Relaxed structures: GeSe

In GeSe, every Ge atom was replaced by Sn or Pb. Each began in the structure of GeSe, and the atoms and the lattice relaxed within its symmetry.

GeSe (Fm-3m), unstable to distortion according to a learned potential, relaxed in PBE+SOC (VASP):
{"group": "Fm-3m", "cell": {"a": 5.665}, "sites": [["Ge", "4a", 0, 0, 0], ["Se", "4b", 0, 0, 0.5]]}

SnSe (Fm-3m), relaxed in PBE+SOC (VASP):
{"group": "Fm-3m", "cell": {"a": 6.052}, "sites": [["Se", "4b", 0, 0, 0.5], ["Sn", "4a", 0, 0, 0]]}

PbSe (Fm-3m), relaxed in PBE+SOC (VASP):
{"group": "Fm-3m", "cell": {"a": 6.2}, "sites": [["Pb", "4a", 0, 0, 0], ["Se", "4b", 0, 0, 0.5]]}

SnSe (Fm-3m), held on the lattice of GeSe, relaxed in PBE+SOC (VASP):
{"group": "Fm-3m", "cell": {"a": 5.665}, "sites": [["Se", "4a", 0, 0, 0], ["Sn", "4b", 0, 0, 0.5]]}
